Hexagonal LuRuB from first principles

LuRuB was derived from ScRuB (P-62m; itself made from ScIrP by substitution) by replacing Sc by Lu.

How was it computed?
PBEsol: plane-wave DFT (VASP), gave the structure
PET-MAD-S 1.6: machine-learned potential, relaxed for itself

Computing times, on virtual CPUs of a shared server
Method | k-points | One run
PBEsol (VASP) | 5×5×9 | 2.7 min on 1 CPU
r2SCAN (VASP) | 5×5×9 | 3.8 min on 2 CPUs
PET-MAD-S 1.6 | n/a | under 1 s on 1 CPU
One run is the wall time to compute the 9-atom cell from scratch, at fixed geometry with those k-points, plus any analysis of its bands, orbitals and charges, which differs between methods.

The density of states is a broadened average over interpolated bands, and can be 20% or more from the value at the Fermi level itself.

Where are the atoms?
Hexagonal, P-62m (No. 189), with a = 6.556 Å, c = 3.309 Å
B 2c (1/3, 2/3, 0), 1b (0, 0, 1/2)
Lu 3g (0, 0.3975, 1/2)
Ru 3f (0, 0.7540, 0)

What does the calculation predict?
Method | Formation energy (eV/atom) | Volume per atom (Å³) | Density of states at E_F (states/eV per atom)
PBEsol | −0.413 | 13.68 | 0.74
PET-MAD-S 1.6 | −0.521 | 14.03 | n/a

It has no band gap in PBEsol.

What is known of its stability?
At 0 K, PET-MAD-S 1.6 finds almost no stiffness against one strain.